Relaxed structures: Ca4Al6O13

In Ca4Al6O13, one Al atom in 12 was replaced by Ti or Hg. All runs used one cell of 46 atoms, in which the atoms and the lattice relaxed.

Ti substituting for Al in Ca4Al6O13 (I-43m), 1 in 12, spin-polarized, relaxed in r2SCAN (VASP):
{"group": "P-4", "cell": {"a": 8.812, "c": 8.848}, "sites": [["Al", "1b", 0, 0, 0.5], ["Al", "1c", 0.5, 0.5, 0], ["Al", "1d", 0.5, 0.5, 0.5], ["Al", "4h", 0.0115, 0.2553, 0.7432], ["Al", "4h", 0.2509, 0.5131, 0.7473], ["Ca", "4h", 0.1427, 0.3371, 0.4013], ["Ca", "4h", 0.1654, 0.6389, 0.0931], ["O", "2g", 0, 0.5, 0.2459], ["O", "4h", 0.0775, 0.8473, 0.5992], ["O", "4h", 0.1088, 0.1345, 0.8685], ["O", "4h", 0.1352, 0.6492, 0.8372], ["O", "4h", 0.1432, 0.3749, 0.655], ["O", "4h", 0.3486, 0.425, 0.8965], ["O", "4h", 0.3724, 0.6014, 0.6167], ["Ti", "1a", 0, 0, 0]]}

Ti substituting for Al in Ca4Al6O13 (I-43m), 1 in 12, spin-polarized, relaxed in PBEsol (VASP):
{"group": "P-4", "cell": {"a": 8.822, "c": 8.831}, "sites": [["Al", "1b", 0, 0, 0.5], ["Al", "1c", 0.5, 0.5, 0], ["Al", "1d", 0.5, 0.5, 0.5], ["Al", "4h", 0.0051, 0.2549, 0.7443], ["Al", "4h", 0.2508, 0.5067, 0.7483], ["Ca", "4h", 0.1482, 0.3433, 0.4005], ["Ca", "4h", 0.1604, 0.6415, 0.0954], ["O", "2g", 0, 0.5, 0.2468], ["O", "4h", 0.0866, 0.8556, 0.6067], ["O", "4h", 0.1022, 0.1375, 0.8775], ["O", "4h", 0.1364, 0.6433, 0.8408], ["O", "4h", 0.1411, 0.3689, 0.6542], ["O", "4h", 0.3539, 0.4158, 0.8934], ["O", "4h", 0.3678, 0.5982, 0.6147], ["Ti", "1a", 0, 0, 0]]}

Hg substituting for Al in Ca4Al6O13 (I-43m), 1 in 12, spin-polarized, relaxed in r2SCAN (VASP):
{"group": "P-4", "cell": {"a": 8.777, "c": 8.836}, "sites": [["Al", "1b", 0, 0, 0.5], ["Al", "1c", 0.5, 0.5, 0], ["Al", "1d", 0.5, 0.5, 0.5], ["Al", "4h", 0.0187, 0.2572, 0.735], ["Al", "4h", 0.2508, 0.525, 0.746], ["Ca", "4h", 0.1303, 0.3298, 0.3992], ["Ca", "4h", 0.1731, 0.6265, 0.0913], ["Hg", "1a", 0, 0, 0], ["O", "2g", 0, 0.5, 0.242], ["O", "4h", 0.0702, 0.8332, 0.5831], ["O", "4h", 0.1282, 0.8661, 0.165], ["O", "4h", 0.1316, 0.6604, 0.8367], ["O", "4h", 0.1433, 0.3883, 0.6509], ["O", "4h", 0.3396, 0.4366, 0.9018], ["O", "4h", 0.3809, 0.6108, 0.621]]}

Hg substituting for Al in Ca4Al6O13 (I-43m), 1 in 12, spin-polarized, relaxed in PBEsol (VASP):
{"group": "P-4", "cell": {"a": 8.765, "c": 8.832}, "sites": [["Al", "1b", 0, 0, 0.5], ["Al", "1c", 0.5, 0.5, 0], ["Al", "1d", 0.5, 0.5, 0.5], ["Al", "4h", 0.0177, 0.2564, 0.7357], ["Al", "4h", 0.2506, 0.5235, 0.7462], ["Ca", "4h", 0.1315, 0.3322, 0.3989], ["Ca", "4h", 0.1709, 0.6275, 0.0919], ["Hg", "1a", 0, 0, 0], ["O", "2g", 0, 0.5, 0.2426], ["O", "4h", 0.0748, 0.8349, 0.5851], ["O", "4h", 0.1276, 0.8653, 0.1642], ["O", "4h", 0.131, 0.6582, 0.8396], ["O", "4h", 0.1423, 0.3875, 0.6484], ["O", "4h", 0.3405, 0.432, 0.9008], ["O", "4h", 0.3807, 0.612, 0.6212]]}
